Relaxed structures: MnFe3

In MnFe3, every Fe atom was replaced by Co or Ru. Each began in the structure of MnFe3, and the atoms and the lattice relaxed within its symmetry.

MnFe3 (P4/mmm), spin-polarized, relaxed in PBE (GPAW):
{"group": "P4/mmm", "cell": {"a": 2.818, "c": 5.725}, "sites": [["Fe", "1a", 0, 0, 0], ["Fe", "2h", 0.5, 0.5, 0.2528], ["Mn", "1b", 0, 0, 0.5]]}

MnFe3 (P4/mmm), spin-polarized, relaxed in r2SCAN (VASP) (doubtful):
{"group": "P4/mmm", "cell": {"a": 2.938, "c": 5.816}, "sites": [["Fe", "1a", 0, 0, 0], ["Fe", "2h", 0.5, 0.5, 0.2302], ["Mn", "1b", 0, 0, 0.5]]}

MnRu3 (P4/mmm), relaxed in PBE (GPAW) (doubtful):
{"group": "P4/mmm", "cell": {"a": 2.662, "c": 7.399}, "sites": [["Mn", "1b", 0, 0, 0.5], ["Ru", "1a", 0, 0, 0], ["Ru", "2h", 0.5, 0.5, 0.2626]]}

MnRu3 (P4/mmm), relaxed in r2SCAN (VASP) (doubtful):
{"group": "P4/mmm", "cell": {"a": 2.649, "c": 7.311}, "sites": [["Mn", "1b", 0, 0, 0.5], ["Ru", "1a", 0, 0, 0], ["Ru", "2h", 0.5, 0.5, 0.2643]]}

MnRu3 (P4/mmm), held on the lattice of MnFe3, spin-polarized, relaxed in PBEsol (VASP):
{"group": "P4/mmm", "cell": {"a": 2.767, "c": 5.613}, "sites": [["Mn", "1b", 0, 0, 0.5], ["Ru", "1a", 0, 0, 0], ["Ru", "2h", 0.5, 0.5, 0.2749]]}
